Relaxed structures: Hf4ZrN5

The amount of O in Hf4ZrN5 was varied, by putting it in place of one N atom (next to 2 Hf and 4 Zr) in cells of 20 and 10 atoms. In each cell the atoms and the lattice relaxed.

Hf4ZrN5 (I4/mmm), relaxed in r2SCAN (VASP):
{"group": "I4/mmm", "cell": {"a": 3.198, "c": 22.685}, "sites": [["Hf", "4e", 0, 0, 0.201], ["Hf", "4e", 0, 0, 0.4007], ["N", "2b", 0, 0, 0.5], ["N", "4e", 0, 0, 0.1021], ["N", "4e", 0, 0, 0.3012], ["Zr", "2a", 0, 0, 0]]}

Hf4ZrN5 (I4/mmm), relaxed in optB86b-vdW (VASP):
{"group": "I4/mmm", "cell": {"a": 3.2, "c": 22.684}, "sites": [["Hf", "4e", 0, 0, 0.2007], ["Hf", "4e", 0, 0, 0.4005], ["N", "2b", 0, 0, 0.5], ["N", "4e", 0, 0, 0.1016], ["N", "4e", 0, 0, 0.3007], ["Zr", "2a", 0, 0, 0]]}

O substituting for N (next to 2 Hf and 4 Zr) in Hf4ZrN5 (I4/mmm), 10% O, relaxed in r2SCAN (VASP):
20
Lattice="-3.2024 3.2024 0 -3.1945 -3.1945 0 -1.5972 -1.5972 11.331" pbc="T T T"
O -1.597 -1.597 0
Zr -3.198 0.004 0
Zr 0 0 0
N -1.601 1.601 0
Hf -4.796 -1.593 2.227
N -3.194 -3.194 2.319
Hf -1.597 -1.597 2.338
N -3.198 0.004 2.298
Hf -3.194 -3.194 4.548
N -4.796 -1.593 4.522
N -1.597 -1.597 4.542
Hf -3.198 0.004 4.524
N -3.194 -3.194 6.788
Hf -4.796 -1.593 6.807
Hf -1.597 -1.597 6.783
N -3.198 0.004 6.809
Hf -3.194 -3.194 8.993
N -4.796 -1.593 9.033
N -1.597 -1.597 9.012
Hf -3.198 0.004 9.104

O substituting for N (next to 2 Hf and 4 Zr) in Hf4ZrN5 (I4/mmm), 10% O, relaxed in PBEsol (Quantum ESPRESSO):
20
Lattice="-3.1893 3.1893 0 -3.1807 -3.1807 0 -1.5903 -1.5903 11.281" pbc="T T T"
O -1.59 -1.59 0
Zr -3.185 0.004 0
Zr 0 0 0
N -1.595 1.595 0
Hf -4.775 -1.586 2.228
N -3.181 -3.181 2.294
Hf -1.59 -1.59 2.317
N -3.185 0.004 2.28
Hf -3.181 -3.181 4.523
N -4.775 -1.586 4.505
N -1.59 -1.59 4.52
Hf -3.185 0.004 4.506
N -3.181 -3.181 6.761
Hf -4.775 -1.586 6.775
Hf -1.59 -1.59 6.758
N -3.185 0.004 6.776
Hf -3.181 -3.181 8.964
N -4.775 -1.586 9.001
N -1.59 -1.59 8.987
Hf -3.185 0.004 9.053

O substituting for N (next to 2 Hf and 4 Zr) in Hf4ZrN5 (I4/mmm), 20% O, relaxed in r2SCAN (VASP):
10
Lattice="0 -3.1972 0 -3.1972 0 0 1.5986 -1.5986 -11.3226" pbc="T T T"
Hf 0 -3.197 -9.021
N -1.599 -1.599 -9.027
N 0 -3.197 -6.772
Hf -1.599 -1.599 -6.818
N -1.599 -1.599 -4.55
Hf 0 -3.197 -4.505
N 0 -3.197 -2.295
Hf -1.599 -1.599 -2.302
O -1.599 -1.599 0
Zr 0 0 0

O substituting for N (next to 2 Hf and 4 Zr) in Hf4ZrN5 (I4/mmm), 20% O, relaxed in PBEsol (Quantum ESPRESSO):
10
Lattice="0 -3.1839 0 -3.1839 0 0 1.592 -1.592 -11.2726" pbc="T T T"
Hf 0 -3.184 -8.984
N -1.592 -1.592 -8.993
N 0 -3.184 -6.751
Hf -1.592 -1.592 -6.78
Hf 0 -3.184 -4.493
N -1.592 -1.592 -4.522
N 0 -3.184 -2.28
Hf -1.592 -1.592 -2.289
O -1.592 -1.592 0
Zr 0 0 0

O substituting for N (next to 2 Hf and 4 Zr) in Hf4ZrN5 (I4/mmm), 20% O, relaxed in optB86b-vdW (VASP):
10
Lattice="0 -3.1992 0 -3.1992 0 0 1.5996 -1.5996 -11.3257" pbc="T T T"
Hf 0 -3.199 -9.024
N -1.6 -1.6 -9.032
N 0 -3.199 -6.781
Hf -1.6 -1.6 -6.813
Hf 0 -3.199 -4.513
N -1.6 -1.6 -4.545
N 0 -3.199 -2.294
Hf -1.6 -1.6 -2.301
O -1.6 -1.6 0
Zr 0 0 0
